Relaxed structures: ZnTe

Hydrostatic pressure was applied to ZnTe. The atoms and the lattice relaxed at each pressure.

ZnTe (P63mc), at 1 GPa, relaxed in HSE06 (our DFT code):
{"group": "P6_3mc", "cell": {"a": 4.313, "c": 21.185}, "sites": [["Te", "2a", 0, 0, 0.1252], ["Te", "2b", "1/3", "2/3", 0.2917], ["Te", "2b", "1/3", "2/3", 0.9581], ["Zn", "2a", 0, 0, 0], ["Zn", "2b", "1/3", "2/3", 0.167], ["Zn", "2b", "1/3", "2/3", 0.8334]]}

ZnTe (P63mc), at 2 GPa, relaxed in HSE06 (our DFT code):
{"group": "P6_3mc", "cell": {"a": 4.286, "c": 21.057}, "sites": [["Te", "2a", 0, 0, 0.1252], ["Te", "2b", "1/3", "2/3", 0.2917], ["Te", "2b", "1/3", "2/3", 0.9581], ["Zn", "2a", 0, 0, 0], ["Zn", "2b", "1/3", "2/3", 0.167], ["Zn", "2b", "1/3", "2/3", 0.8334]]}

ZnTe (P63mc), at 4 GPa, relaxed in HSE06 (our DFT code):
{"group": "P6_3mc", "cell": {"a": 4.238, "c": 20.831}, "sites": [["Te", "2a", 0, 0, 0.1251], ["Te", "2b", "1/3", "2/3", 0.2917], ["Te", "2b", "1/3", "2/3", 0.9581], ["Zn", "2a", 0, 0, 0.0001], ["Zn", "2b", "1/3", "2/3", 0.1671], ["Zn", "2b", "1/3", "2/3", 0.8334]]}

ZnTe (P63mc), at 4 GPa, relaxed in r2SCAN (our DFT code):
{"group": "P6_3mc", "cell": {"a": 4.221, "c": 20.744}, "sites": [["Te", "2a", 0, 0, 0.1251], ["Te", "2b", "1/3", "2/3", 0.2917], ["Te", "2b", "1/3", "2/3", 0.958], ["Zn", "2a", 0, 0, 0], ["Zn", "2b", "1/3", "2/3", 0.1671], ["Zn", "2b", "1/3", "2/3", 0.8334]]}

ZnTe (P63mc), at 4 GPa, relaxed in LDA (GPAW):
{"group": "P6_3mc", "cell": {"a": 4.135, "c": 20.321}, "sites": [["Te", "2a", 0, 0, 0.1251], ["Te", "2b", "1/3", "2/3", 0.2917], ["Te", "2b", "1/3", "2/3", 0.958], ["Zn", "2a", 0, 0, 0], ["Zn", "2b", "1/3", "2/3", 0.1671], ["Zn", "2b", "1/3", "2/3", 0.8334]]}
